Relaxed structures: InGaScAlO6

In InGaScAlO6, every O atom was replaced by S or Se. Each began in the structure of InGaScAlO6, and the atoms and the lattice relaxed within its symmetry.

InGaScAlS6 (R3), relaxed in PBEsol (VASP):
{"group": "R3", "cell": {"a": 6.272, "c": 17.085}, "sites": [["Al", "3a", 0, 0, 0.6539], ["Ga", "3a", 0, 0, 0.3444], ["In", "3a", 0, 0, 0.1421], ["S", "9b", 0.0145, 0.698, 0.2547], ["S", "9b", 0.0463, 0.358, 0.4139], ["Sc", "3a", 0, 0, 0.8538]]}

InGaScAlSe6 (R3), relaxed in PBEsol (VASP):
{"group": "R3", "cell": {"a": 6.617, "c": 17.982}, "sites": [["Al", "3a", 0, 0, 0.3459], ["Ga", "3a", 0, 0, 0.6568], ["In", "3a", 0, 0, 0.8573], ["Sc", "3a", 0, 0, 0.147], ["Se", "9b", 0.0214, 0.3086, 0.2519], ["Se", "9b", 0.0301, 0.6791, 0.4124]]}
